Relaxed structures: Ca4AuZn

In Ca4AuZn, every Au atom was replaced by Cu, Pd or Ag. Each began in the structure of Ca4AuZn, and the atoms and the lattice relaxed within its symmetry.

Ca4AuZn (P4/mmm), relaxed in r2SCAN (our DFT code):
{"group": "P4/mmm", "cell": {"a": 3.668, "c": 13.297}, "sites": [["Au", "1a", 0, 0, 0], ["Ca", "2g", 0, 0, 0.3648], ["Ca", "2h", 0.5, 0.5, 0.1293], ["Zn", "1d", 0.5, 0.5, 0.5]]}

Ca4AuZn (P4/mmm), relaxed in LDA (GPAW):
{"group": "P4/mmm", "cell": {"a": 3.571, "c": 12.836}, "sites": [["Au", "1a", 0, 0, 0], ["Ca", "2g", 0, 0, 0.3645], ["Ca", "2h", 0.5, 0.5, 0.1312], ["Zn", "1d", 0.5, 0.5, 0.5]]}

Ca4AuZn (P4/mmm), relaxed in SG4 (VASP):
{"group": "P4/mmm", "cell": {"a": 3.639, "c": 13.136}, "sites": [["Au", "1a", 0, 0, 0], ["Ca", "2g", 0, 0, 0.3635], ["Ca", "2h", 0.5, 0.5, 0.1304], ["Zn", "1d", 0.5, 0.5, 0.5]]}

Ca4AuZn (P4/mmm), relaxed in optB88-vdW (CP2K):
{"group": "P4/mmm", "cell": {"a": 3.68, "c": 13.1}, "sites": [["Au", "1a", 0, 0, 0], ["Ca", "2g", 0, 0, 0.3627], ["Ca", "2h", 0.5, 0.5, 0.1315], ["Zn", "1d", 0.5, 0.5, 0.5]]}

Ca4CuZn (P4/mmm), relaxed in PBEsol (our DFT code):
{"group": "P4/mmm", "cell": {"a": 3.589, "c": 13.08}, "sites": [["Ca", "2g", 0, 0, 0.3629], ["Ca", "2h", 0.5, 0.5, 0.1292], ["Cu", "1a", 0, 0, 0], ["Zn", "1d", 0.5, 0.5, 0.5]]}

Ca4CuZn (P4/mmm), relaxed in LDA (GPAW):
{"group": "P4/mmm", "cell": {"a": 3.526, "c": 12.849}, "sites": [["Ca", "2g", 0, 0, 0.363], ["Ca", "2h", 0.5, 0.5, 0.1293], ["Cu", "1a", 0, 0, 0], ["Zn", "1d", 0.5, 0.5, 0.5]]}

Ca4CuZn (P4/mmm), relaxed in SG4 (VASP):
{"group": "P4/mmm", "cell": {"a": 3.611, "c": 13.144}, "sites": [["Ca", "2g", 0, 0, 0.3628], ["Ca", "2h", 0.5, 0.5, 0.1298], ["Cu", "1a", 0, 0, 0], ["Zn", "1d", 0.5, 0.5, 0.5]]}

Ca4CuZn (P4/mmm), relaxed in optB88-vdW (CP2K):
{"group": "P4/mmm", "cell": {"a": 3.645, "c": 13.131}, "sites": [["Ca", "2g", 0, 0, 0.362], ["Ca", "2h", 0.5, 0.5, 0.1308], ["Cu", "1a", 0, 0, 0], ["Zn", "1d", 0.5, 0.5, 0.5]]}

Ca4PdZn (P4/mmm), relaxed in PBEsol (our DFT code):
{"group": "P4/mmm", "cell": {"a": 3.586, "c": 13.052}, "sites": [["Ca", "2g", 0, 0, 0.3631], ["Ca", "2h", 0.5, 0.5, 0.1269], ["Pd", "1a", 0, 0, 0], ["Zn", "1d", 0.5, 0.5, 0.5]]}

Ca4PdZn (P4/mmm), relaxed in LDA (GPAW):
{"group": "P4/mmm", "cell": {"a": 3.529, "c": 12.809}, "sites": [["Ca", "2g", 0, 0, 0.3633], ["Ca", "2h", 0.5, 0.5, 0.1274], ["Pd", "1a", 0, 0, 0], ["Zn", "1d", 0.5, 0.5, 0.5]]}

Ca4PdZn (P4/mmm), relaxed in SG4 (VASP):
{"group": "P4/mmm", "cell": {"a": 3.602, "c": 13.124}, "sites": [["Ca", "2g", 0, 0, 0.3628], ["Ca", "2h", 0.5, 0.5, 0.127], ["Pd", "1a", 0, 0, 0], ["Zn", "1d", 0.5, 0.5, 0.5]]}

Ca4PdZn (P4/mmm), relaxed in optB88-vdW (CP2K):
{"group": "P4/mmm", "cell": {"a": 3.638, "c": 13.088}, "sites": [["Ca", "2g", 0, 0, 0.3619], ["Ca", "2h", 0.5, 0.5, 0.1278], ["Pd", "1a", 0, 0, 0], ["Zn", "1d", 0.5, 0.5, 0.5]]}

Ca4AgZn (P4/mmm), relaxed in PBEsol (our DFT code):
{"group": "P4/mmm", "cell": {"a": 3.654, "c": 13.133}, "sites": [["Ag", "1a", 0, 0, 0], ["Ca", "2g", 0, 0, 0.3654], ["Ca", "2h", 0.5, 0.5, 0.1364], ["Zn", "1d", 0.5, 0.5, 0.5]]}

Ca4AgZn (P4/mmm), relaxed in LDA (GPAW):
{"group": "P4/mmm", "cell": {"a": 3.591, "c": 12.888}, "sites": [["Ag", "1a", 0, 0, 0], ["Ca", "2g", 0, 0, 0.3656], ["Ca", "2h", 0.5, 0.5, 0.1361], ["Zn", "1d", 0.5, 0.5, 0.5]]}

Ca4AgZn (P4/mmm), relaxed in SG4 (VASP):
{"group": "P4/mmm", "cell": {"a": 3.672, "c": 13.21}, "sites": [["Ag", "1a", 0, 0, 0], ["Ca", "2g", 0, 0, 0.3652], ["Ca", "2h", 0.5, 0.5, 0.1368], ["Zn", "1d", 0.5, 0.5, 0.5]]}

Ca4AgZn (P4/mmm), relaxed in optB88-vdW (CP2K):
{"group": "P4/mmm", "cell": {"a": 3.707, "c": 13.215}, "sites": [["Ag", "1a", 0, 0, 0], ["Ca", "2g", 0, 0, 0.3647], ["Ca", "2h", 0.5, 0.5, 0.1387], ["Zn", "1d", 0.5, 0.5, 0.5]]}

Ca4CuZn (P4/mmm), held on the lattice of Ca4AuZn, relaxed in r2SCAN (our DFT code):
{"group": "P4/mmm", "cell": {"a": 3.668, "c": 13.298}, "sites": [["Ca", "2g", 0, 0, 0.3644], ["Ca", "2h", 0.5, 0.5, 0.1283], ["Cu", "1a", 0, 0, 0], ["Zn", "1d", 0.5, 0.5, 0.5]]}

Ca4CuZn (P4/mmm), held on the lattice of Ca4AuZn, relaxed in PBEsol (our DFT code):
{"group": "P4/mmm", "cell": {"a": 3.626, "c": 13.07}, "sites": [["Ca", "2g", 0, 0, 0.3633], ["Ca", "2h", 0.5, 0.5, 0.1291], ["Cu", "1a", 0, 0, 0], ["Zn", "1d", 0.5, 0.5, 0.5]]}

Ca4CuZn (P4/mmm), held on the lattice of Ca4AuZn, relaxed in LDA (GPAW):
{"group": "P4/mmm", "cell": {"a": 3.571, "c": 12.836}, "sites": [["Ca", "2g", 0, 0, 0.3636], ["Ca", "2h", 0.5, 0.5, 0.1291], ["Cu", "1a", 0, 0, 0], ["Zn", "1d", 0.5, 0.5, 0.5]]}

Ca4CuZn (P4/mmm), held on the lattice of Ca4AuZn, relaxed in SG4 (VASP):
{"group": "P4/mmm", "cell": {"a": 3.639, "c": 13.136}, "sites": [["Ca", "2g", 0, 0, 0.3631], ["Ca", "2h", 0.5, 0.5, 0.1297], ["Cu", "1a", 0, 0, 0], ["Zn", "1d", 0.5, 0.5, 0.5]]}

Ca4CuZn (P4/mmm), held on the lattice of Ca4AuZn, relaxed in optB88-vdW (CP2K):
{"group": "P4/mmm", "cell": {"a": 3.68, "c": 13.102}, "sites": [["Ca", "2g", 0, 0, 0.3622], ["Ca", "2h", 0.5, 0.5, 0.1308], ["Cu", "1a", 0, 0, 0], ["Zn", "1d", 0.5, 0.5, 0.5]]}
